Relaxed structures: TaNbO5

One point defect at a time was put into TaNbO5: Ta vacancy; Nb interstitial; F interstitial. The perfect cell has 28 atoms. Its lattice was held, and the atoms relaxed.

A neutral Ta vacancy in TaNbO5 (P21/m), 28-atom cell, spin-polarized, relaxed in PBE:
27
Lattice="-3.9569 -3.8538 0.0013 3.9569 -3.8538 -0.0013 -0.0045 -3.8538 13.0563" pbc="T T T"
O -0.016 -4.713 0.761
O -0.016 -1.067 0.761
Ta 0.44 -2.89 1.257
O 2.181 -2.89 1.372
O 1.142 -6.744 2.24
O 0.206 -6.744 3.014
O -0.045 -2.89 3.181
O -1.879 -6.744 4.958
Nb 0.246 -2.89 5.027
O 1.961 -6.744 5.116
Nb 0.198 -6.744 5.424
O 0.015 -8.709 5.586
O 0.015 -4.779 5.586
O 0.023 -6.744 7.366
O 0.066 -2.89 7.407
O -1.985 -4.788 7.818
O 1.972 -4.847 7.816
Nb -0.171 -8.732 7.992
Nb -0.171 -4.757 7.992
O -0.04 -8.595 9.8
O -0.04 -4.893 9.8
O -0.151 -10.598 11.799
O 1.919 -8.822 11.761
O -2.038 -8.52 11.762
Ta -0.162 -8.701 11.867
Ta -0.162 -4.787 11.867
O 0.203 -6.744 12.093

A neutral Nb interstitial in TaNbO5 (P21/m), 28-atom cell, spin-polarized, relaxed in PBE:
29
Lattice="-3.9569 -3.8538 0.0013 3.9569 -3.8538 -0.0013 -0.0045 -3.8538 13.0563" pbc="T T T"
O 0.131 -5.101 0.75
O -0.065 -1.263 0.845
Ta 0.215 -3.16 1.322
Ta 0.143 -6.991 1.422
O 2.063 -3.224 1.436
O -1.977 -3.535 1.803
O -0.102 -5.946 3.096
O 0.016 -2.802 3.185
Nb -1.365 -4.335 3.847
O -1.911 -6.221 4.9
Nb 0.128 -6.671 4.988
O 2.048 -6.596 5.094
Nb 0.159 -2.594 5.194
O 0.074 -4.611 5.579
O -0.27 -8.417 5.75
O 0.018 -6.525 7.347
O 0.05 -2.675 7.322
O -1.994 -4.566 7.803
Nb -0.2 -8.442 7.89
Nb -0.182 -4.641 7.862
O 1.948 -4.573 7.937
O 0.01 -8.717 9.797
O -0.043 -4.81 9.793
O -2.005 -9.066 11.719
Ta -0.151 -8.933 11.68
O 1.952 -8.922 11.698
Ta -0.158 -5.051 11.681
O -0.089 -7.013 12.23
O 0.085 -10.879 12.314
